Crystal record: TmTbNi14Ga3 (R3m)

The starting structure is that of Tb2Co14Ga3 (R3m), with the Tb on one of its sites replaced by Tm, and Co replaced by Ni.

VASP relaxed the atoms and the lattice in PBE, with PBE PAW potentials (Ni_pv, Ga_d, Tb_3, Tm_3), a 520 eV cutoff, Gaussian smearing of 0.1 eV and 4×4×4 k-points along the computed cell's own vectors. The spins are collinear and spin–orbit coupling is left out, so no moment has an orbital part. An atom's moment is the part within a sphere round it, so the atoms' moments needn't add up to the cell's.

Computing times, on virtual CPUs of a shared server
Method | k-points | Work | Runs | Total CPU time
PBE (VASP) | 4×4×4 | 1 cell of 19 atoms, relaxed | 4 | 3.2 h
A total includes any relaxation, mostly from another method's geometry, and further runs for band edges, spin states, other properties or references, whose cells and meshes can differ.

The 4f electrons of Tb are frozen in the core, as in Tb³⁺, so no computed moment includes theirs. By Hund's rules the free ion has 9 μB, from spin and orbit together, and a crystal's field can lower that. The 4f electrons of Tm are frozen in the core, as in Tm³⁺, so no computed moment includes theirs. By Hund's rules the free ion has 7 μB, from spin and orbit together, and a crystal's field can lower that. The PBE formation energy is against the pure elements, each relaxed by the same method, and has no fitted corrections. In a test on known compounds, such values lay typically 0.05 eV per atom from measured enthalpies, and over 0.18 in one case of ten. It doesn't show whether the crystal is stable against other compounds.

Net spin moment of the 19-atom cell, without the 4f electrons of Tb and Tm: PBE gives 0.00 μB
Formation energy: PBE gives −0.363 eV/atom
Volume: PBE gives 12.89 Å³ per atom

In PBE the state given has no atom with a moment of 0.1 μB or more, and no gap or one of under 0.1 eV. Its spins started with sizes of 1.5 μB on Ni. The crystal was first relaxed from a start with parallel spins, and two other patterns of signs were then tried at that geometry. Both ended with much the same moments as the first. An order that wasn't tried may lie lower. The relaxation kept the symmetry of the atoms and their starting spins. Any distortions of under 0.02 Å were then averaged out.

The crystal is trigonal (R3m). Its 19-atom cell in POSCAR format:
TmTbNi14Ga3
1.0
4.1481 2.3949 4.1095
-4.1481 2.3949 4.1095
0 -4.7898 4.1095
Ni Ga Tb Tm
14 3 1 1
Direct
0.9042 0.9042 0.9042
0.0963 0.0963 0.0963
0.002 0.002 0.4966
0.002 0.4966 0.002
0.4966 0.002 0.002
0.2999 0.7019 0.0026
0.7019 0.0026 0.2999
0.0026 0.2999 0.7019
0.2999 0.0026 0.7019
0.0026 0.7019 0.2999
0.7019 0.2999 0.0026
0.8417 0.3455 0.3455
0.3455 0.3455 0.8417
0.3455 0.8417 0.3455
0.1554 0.6577 0.6577
0.6577 0.6577 0.1554
0.6577 0.1554 0.6577
0.3253 0.3253 0.3253
0.6614 0.6614 0.6614

Spin moments in μB, without the 4f electrons of Tb and Tm, in the same order of atoms:
PBE: 0.00 0.00 0.00 0.00 0.00 0.00 0.00 0.00 0.00 0.00 0.00 0.00 0.00 0.00 0.00 0.00 0.00 0.00 0.00